Relaxed structures: In3Al3P3Sb2As

Films of In3Al3P3Sb2As with (10-10) faces were cut to different thicknesses. Each has the bulk's composition, and bare surfaces. Indices refer to the conventional cell of the ordered crystal (P31m). On the hexagonal axes of the simpler crystal in which As and Sb aren't told apart, (10-10) is of the type {11-20}. The in-plane lattice was held at the bulk's, and all atoms relaxed.

The (10-10) surface of In3Al3P3Sb2As (P31m), 6.3 Å film, relaxed in PBE:
12
Lattice="7.2825 0 0 0 7.02 0 0 0 17.2004" pbc="T T F"
Sb 6.303 4.554 6.002
P 3.557 0.799 6.544
In 3.932 3.305 6.824
Al 5.677 6.941 7.035
Al 2.478 0.152 8.6
P 0.002 0.862 8.6
In 7.17 3.564 8.6
As 2.39 4.588 8.6
Al 5.677 6.941 10.166
In 3.932 3.305 10.376
P 3.557 0.799 10.657
Sb 6.303 4.554 11.199

The (10-10) surface of In3Al3P3Sb2As (P31m), 12.6 Å film, relaxed in PBE:
24
Lattice="7.2825 0 0 0 7.02 0 0 0 23.5011" pbc="T T F"
Sb 6.256 4.573 5.812
P 3.659 0.772 6.825
In 4.055 3.283 6.947
Al 5.731 6.784 7.258
In 0.019 3.419 8.219
As 2.379 4.559 8.525
Al 2.433 0.078 8.742
P 0.042 0.825 8.721
Sb 6.035 4.556 10.496
Al 6.023 0.232 10.725
In 3.472 3.437 10.672
P 3.591 0.828 10.762
P 7.233 0.828 12.739
Al 2.382 0.232 12.776
In 7.113 3.437 12.83
Sb 2.394 4.556 13.006
Al 6.074 0.078 14.759
P 3.683 0.825 14.78
As 6.02 4.559 14.976
In 3.66 3.419 15.282
Al 2.09 6.784 16.243
In 0.414 3.283 16.554
P 0.017 0.772 16.676
Sb 2.615 4.573 17.689

The (10-10) surface of In3Al3P3Sb2As (P31m), 18.9 Å film, relaxed in PBE:
36
Lattice="7.2825 0 0 0 7.02 0 0 0 29.8017" pbc="T T F"
Sb 6.322 4.574 5.829
P 3.698 0.74 6.894
In 4.112 3.251 6.889
Al 5.765 6.739 7.35
In 0.054 3.383 8.235
As 2.407 4.555 8.403
Al 2.46 0.057 8.809
P 0.063 0.803 8.83
In 3.506 3.402 10.512
Sb 6.056 4.545 10.486
Al 6.029 0.21 10.838
P 3.599 0.818 10.843
In 7.134 3.419 12.82
Sb 2.371 4.563 12.757
Al 2.372 0.217 12.871
P 7.219 0.817 12.898
Al 6 0.054 14.901
P 3.621 0.813 14.901
In 3.681 3.402 14.901
As 6.016 4.561 14.901
Al 2.372 0.217 16.931
P 7.219 0.817 16.904
In 7.134 3.419 16.982
Sb 2.371 4.563 17.044
Al 6.029 0.21 18.963
P 3.599 0.818 18.958
In 3.506 3.402 19.29
Sb 6.056 4.545 19.316
Al 2.46 0.057 20.992
P 0.063 0.803 20.971
As 2.407 4.555 21.399
In 0.054 3.383 21.567
Al 5.765 6.739 22.452
P 3.698 0.74 22.908
In 4.112 3.251 22.913
Sb 6.322 4.574 23.973
